Relaxed structures: LaScZn4

One point defect at a time was put into LaScZn4: Zn-on-Sc antisite; Zn vacancy; Sc-on-La antisite. The perfect cell has 24 atoms. Its lattice was held, and the atoms relaxed.

LaScZn4 (F-43m), relaxed in r2SCAN:
{"group": "F-43m", "cell": {"a": 7.665}, "sites": [["La", "4a", 0, 0, 0], ["Sc", "4c", 0.25, 0.25, 0.25], ["Zn", "16e", 0.1242, 0.1242, 0.6242]]}

LaScZn4 (F-43m), relaxed in r2SCAN+SOC:
{"group": "F-43m", "cell": {"a": 7.663}, "sites": [["La", "4a", 0, 0, 0], ["Sc", "4c", 0.25, 0.25, 0.25], ["Zn", "16e", 0.1242, 0.1242, 0.6242]]}

A neutral Zn-on-Sc antisite in LaScZn4 (F-43m), 24-atom cell, relaxed in r2SCAN:
{"group": "P-43m", "cell": {"a": 7.665}, "sites": [["La", "4e", 0.2403, 0.2403, 0.7597], ["Sc", "3c", 0, 0.5, 0.5], ["Zn", "1a", 0, 0, 0], ["Zn", "4e", 0.3763, 0.3763, 0.3763], ["Zn", "12i", 0.131, 0.131, 0.3821]]}

A neutral Zn-on-Sc antisite in LaScZn4 (F-43m), 24-atom cell, relaxed in PBEsol:
{"group": "P-43m", "cell": {"a": 7.587}, "sites": [["La", "4e", 0.2411, 0.2411, 0.7589], ["Sc", "3c", 0, 0.5, 0.5], ["Zn", "1a", 0, 0, 0], ["Zn", "4e", 0.376, 0.376, 0.376], ["Zn", "12i", 0.1304, 0.1304, 0.3814]]}

A neutral Zn-on-Sc antisite in LaScZn4 (F-43m), 24-atom cell, relaxed in r2SCAN+SOC:
{"group": "P-43m", "cell": {"a": 7.663}, "sites": [["La", "4e", 0.2403, 0.2403, 0.7597], ["Sc", "3c", 0, 0.5, 0.5], ["Zn", "1a", 0, 0, 0], ["Zn", "4e", 0.3764, 0.3764, 0.3764], ["Zn", "12i", 0.131, 0.131, 0.3823]]}

A neutral Zn vacancy in LaScZn4 (F-43m), 24-atom cell, relaxed in r2SCAN:
{"group": "R3m", "cell": {"a": 10.84, "c": 13.276}, "sites": [["La", "3a", 0, 0, 0.9969], ["La", "9b", 0.0079, 0.504, 0.0014], ["Sc", "3a", 0, 0, 0.7516], ["Sc", "9b", 0.0081, 0.5041, 0.7499], ["Zn", "9b", 0.0016, 0.5008, 0.3753], ["Zn", "9b", 0.0806, 0.1612, 0.5449], ["Zn", "9b", 0.167, 0.0835, 0.2048], ["Zn", "18c", 0.0009, 0.2528, 0.8745]]}

A neutral Zn vacancy in LaScZn4 (F-43m), 24-atom cell, relaxed in PBEsol:
{"group": "R3m", "cell": {"a": 10.73, "c": 13.141}, "sites": [["La", "3a", 0, 0, 0.9974], ["La", "9b", 0.0074, 0.5037, 0.0012], ["Sc", "3a", 0, 0, 0.7516], ["Sc", "9b", 0.0073, 0.5037, 0.7499], ["Zn", "9b", 0.0015, 0.5007, 0.3754], ["Zn", "9b", 0.0806, 0.1613, 0.5438], ["Zn", "9b", 0.1665, 0.0832, 0.2056], ["Zn", "18c", 0.0008, 0.2525, 0.8746]]}

A neutral Zn vacancy in LaScZn4 (F-43m), 24-atom cell, relaxed in r2SCAN+SOC:
{"group": "R3m", "cell": {"a": 10.837, "c": 13.273}, "sites": [["La", "3a", 0, 0, 0.997], ["La", "9b", 0.0081, 0.504, 0.0014], ["Sc", "3a", 0, 0, 0.7514], ["Sc", "9b", 0.0081, 0.5041, 0.7499], ["Zn", "9b", 0.0016, 0.5008, 0.3753], ["Zn", "9b", 0.0806, 0.1612, 0.5449], ["Zn", "9b", 0.167, 0.0835, 0.2049], ["Zn", "18c", 0.0009, 0.2527, 0.8745]]}

A neutral Sc-on-La antisite in LaScZn4 (F-43m), 24-atom cell, relaxed in r2SCAN:
{"group": "P-43m", "cell": {"a": 7.665}, "sites": [["La", "3c", 0, 0.5, 0.5], ["Sc", "1a", 0, 0, 0], ["Sc", "4e", 0.2456, 0.2456, 0.2456], ["Zn", "4e", 0.3743, 0.3743, 0.6257], ["Zn", "12i", 0.1194, 0.1194, 0.6336]]}

A neutral Sc-on-La antisite in LaScZn4 (F-43m), 24-atom cell, relaxed in PBEsol:
{"group": "P-43m", "cell": {"a": 7.587}, "sites": [["La", "3c", 0, 0.5, 0.5], ["Sc", "1a", 0, 0, 0], ["Sc", "4e", 0.2461, 0.2461, 0.2461], ["Zn", "4e", 0.3745, 0.3745, 0.6255], ["Zn", "12i", 0.1196, 0.1196, 0.6332]]}

A neutral Sc-on-La antisite in LaScZn4 (F-43m), 24-atom cell, relaxed in r2SCAN+SOC:
{"group": "P-43m", "cell": {"a": 7.663}, "sites": [["La", "3c", 0, 0.5, 0.5], ["Sc", "1a", 0, 0, 0], ["Sc", "4e", 0.2456, 0.2456, 0.2456], ["Zn", "4e", 0.3745, 0.3745, 0.6255], ["Zn", "12i", 0.1193, 0.1193, 0.6337]]}
